Computed properties of Mn3S2Se (I-4m2)

The starting structure is that of MnS (F-43m), with 1/3 of the S replaced by Se in one ordered arrangement.

Method
VASP relaxed the cell in PBE, with PBE PAW potentials (S, Mn_pv, Se), a 500 eV cutoff, Gaussian smearing of 0.1 eV. A copy was also relaxed with the machine-learned potential PET-OMat-S.

Computing times, on virtual CPUs of a shared server
Method | k-points | One run
PBE (VASP) | 10×10×10 | 2.7 min on 4 CPUs
PET-OMat-S | n/a | under 1 s on 1 CPU
One run is the wall time to compute the 6-atom cell from scratch, at fixed geometry with those k-points, plus any analysis of its bands, orbitals and charges, which differs between methods.

The density of states is a broadened average over interpolated bands, and can be 20% or more from the value at the Fermi level itself. The orbitals' densities at the program's own Fermi level add up to more than the PBE density of states. Two such values in three are over 10% too low, and some by half. The formation energy's elemental references include antiferromagnetic fcc Mn and the S8 molecule. Bulk Mn3S2Se was computed with parallel spins. At its relaxed geometry under PBE, one antiparallel start ends about 255 meV per magnetic atom lower, so the moment, gap and stability given are not the ground state's.

Structure
data_Mn3S2Se
_symmetry_space_group_name_H-M 'I-4m2'
_symmetry_Int_Tables_number 119
_cell_length_a 4.057
_cell_length_b 4.057
_cell_length_c 17.192
_cell_angle_alpha 90
_cell_angle_beta 90
_cell_angle_gamma 90
loop_
_atom_site_label
_atom_site_fract_x
_atom_site_fract_y
_atom_site_fract_z
S1 0.5 0 0.08
Mn1 0 0 0.3405
Mn2 0 0 0
Se1 0 0.5 0.25

Properties
Property | PBE | PET-OMat-S
Formation energy (eV/atom) | −0.446 | −0.468
Spin moment per atom (μB) | 2.48 | n/a
Volume per atom (Å³) | 23.59 | 23.67
Bulk modulus (GPa) | n/a | 51
Density of states at E_F (states/eV per atom) | 0.28 | n/a

It has no band gap in PBE, and the states at the Fermi level are mainly Mn d. In GPAW, PBE gives a formation energy of −0.405 eV/atom.

Stability
At 0 K, PET-OMat-S finds no imaginary vibration in a supercell of 24 atoms.